Relaxed structures: TaGa3

Hydrostatic pressure was applied to TaGa3. The atoms and the lattice relaxed at each pressure.

TaGa3 (I4/mmm), relaxed in PBE (GPAW):
{"group": "I4/mmm", "cell": {"a": 3.84, "c": 8.761}, "sites": [["Ga", "2b", 0, 0, 0.5], ["Ga", "4d", 0, 0.5, 0.25], ["Ta", "2a", 0, 0, 0]]}

TaGa3 (I4/mmm), relaxed in r2SCAN (GPAW):
{"group": "I4/mmm", "cell": {"a": 3.798, "c": 8.676}, "sites": [["Ga", "2b", 0, 0, 0.5], ["Ga", "4d", 0, 0.5, 0.25], ["Ta", "2a", 0, 0, 0]]}

TaGa3 (I4/mmm), at 3 GPa, relaxed in PBE (GPAW):
{"group": "I4/mmm", "cell": {"a": 3.813, "c": 8.693}, "sites": [["Ga", "2b", 0, 0, 0.5], ["Ga", "4d", 0, 0.5, 0.25], ["Ta", "2a", 0, 0, 0]]}

TaGa3 (I4/mmm), at 3 GPa, relaxed in r2SCAN (GPAW):
{"group": "I4/mmm", "cell": {"a": 3.775, "c": 8.615}, "sites": [["Ga", "2b", 0, 0, 0.5], ["Ga", "4d", 0, 0.5, 0.25], ["Ta", "2a", 0, 0, 0]]}

TaGa3 (I4/mmm), at 3 GPa, relaxed in PBEsol (CP2K):
{"group": "I4/mmm", "cell": {"a": 3.762, "c": 8.605}, "sites": [["Ga", "2b", 0, 0, 0.5], ["Ga", "4d", 0, 0.5, 0.25], ["Ta", "2a", 0, 0, 0]]}

TaGa3 (I4/mmm), at 6 GPa, relaxed in PBE (GPAW):
{"group": "I4/mmm", "cell": {"a": 3.788, "c": 8.631}, "sites": [["Ga", "2b", 0, 0, 0.5], ["Ga", "4d", 0, 0.5, 0.25], ["Ta", "2a", 0, 0, 0]]}

TaGa3 (I4/mmm), at 6 GPa, relaxed in r2SCAN (GPAW):
{"group": "I4/mmm", "cell": {"a": 3.753, "c": 8.561}, "sites": [["Ga", "2b", 0, 0, 0.5], ["Ga", "4d", 0, 0.5, 0.25], ["Ta", "2a", 0, 0, 0]]}

TaGa3 (I4/mmm), at 6 GPa, relaxed in PBEsol (CP2K):
{"group": "I4/mmm", "cell": {"a": 3.74, "c": 8.547}, "sites": [["Ga", "2b", 0, 0, 0.5], ["Ga", "4d", 0, 0.5, 0.25], ["Ta", "2a", 0, 0, 0]]}

TaGa3 (I4/mmm), at 9 GPa, relaxed in PBE (GPAW):
{"group": "I4/mmm", "cell": {"a": 3.766, "c": 8.575}, "sites": [["Ga", "2b", 0, 0, 0.5], ["Ga", "4d", 0, 0.5, 0.25], ["Ta", "2a", 0, 0, 0]]}

TaGa3 (I4/mmm), at 9 GPa, relaxed in PBEsol (VASP):
{"group": "I4/mmm", "cell": {"a": 3.712, "c": 8.464}, "sites": [["Ga", "2b", 0, 0, 0.5], ["Ga", "4d", 0, 0.5, 0.25], ["Ta", "2a", 0, 0, 0]]}

TaGa3 (I4/mmm), at 9 GPa, relaxed in r2SCAN (GPAW):
{"group": "I4/mmm", "cell": {"a": 3.733, "c": 8.51}, "sites": [["Ga", "2b", 0, 0, 0.5], ["Ga", "4d", 0, 0.5, 0.25], ["Ta", "2a", 0, 0, 0]]}
